Crystal record: CaGa2SiN4 (I-42m)

The starting structure is a calculated one from the Alexandria database (agm004872388).

Structure relaxed by r2SCAN in our DFT code. Also run on that structure: the hybrid HSE06 (our DFT code). Relaxed separately: PBEsol (our DFT code) and the machine-learned potential SevenNet-l3i5.

Computing times, on virtual CPUs of a shared AMD EPYC server
Method | k-points | One run
r2SCAN (our DFT code) | 7×7×7 | 32 s on 1 CPU
PBEsol (our DFT code) | 7×7×7 | 17 s on 1 CPU
r2SCAN+D3(BJ) (our DFT code) | 7×7×7 | 15 s on 1 CPU
r2SCAN-L (VASP) | 7×7×7 | not given
HSE06 (our DFT code) | 4×4×4 | 34 s on 1 CPU
HSE03 (our DFT code) | 4×4×4 | 30 s on 1 CPU
SevenNet-l3i5 | n/a | under 1 s on 1 CPU
One run is the wall time to compute the 8-atom cell from scratch, at fixed geometry with those k-points, plus any analysis of its bands, orbitals and charges, which differs between methods.

The crystal is tetragonal (I-42m). Its primitive cell in fractional coordinates:
a, b, c = 5.201, 5.201, 5.201 Å; α, β, γ = 123.63°, 123.63°, 83.82°
N 0.1651 0.5709 0
N 0.4291 0.4291 0.5942
N 0.5709 0.1651 0
N 0.8349 0.8349 0.4058
Si 0.5 0.5 0
Ca 0 0 0
Ga 0.25 0.75 0.5
Ga 0.75 0.25 0.5

Ca has 4 N at 2.30 Å; Ga has 4 N at 1.99 Å; Si has 4 N at 1.74 Å.

Property | r2SCAN | HSE06 | PBEsol | SevenNet-l3i5
Band gap (eV) | 2.26 | 3.11 | 1.81 | n/a
Formation energy (eV/atom) | −0.934 | n/a | −0.872 | −0.804
Volume per atom (Å³) | 11.68 | n/a | 11.64 | 12.11
Mean static permittivity | 11.2 | n/a | 11.9 | n/a
Bulk modulus (GPa) | n/a | n/a | 152 | 143
Harmonic-mean electron mass (m_e) | 0.237 | n/a | 0.226 | n/a
Harmonic-mean hole mass (m_e) | 1.03 | n/a | 1.01 | n/a
Mean electronic permittivity | 5.34 | n/a | 5.85 | n/a
Shear modulus (GPa) | n/a | n/a | 69 | 67

In r2SCAN the gap is indirect; the valence edge is mainly N p; the conduction edge is mainly N s and Ga s.

At 0 K, r2SCAN finds no imaginary vibration at the zone centre.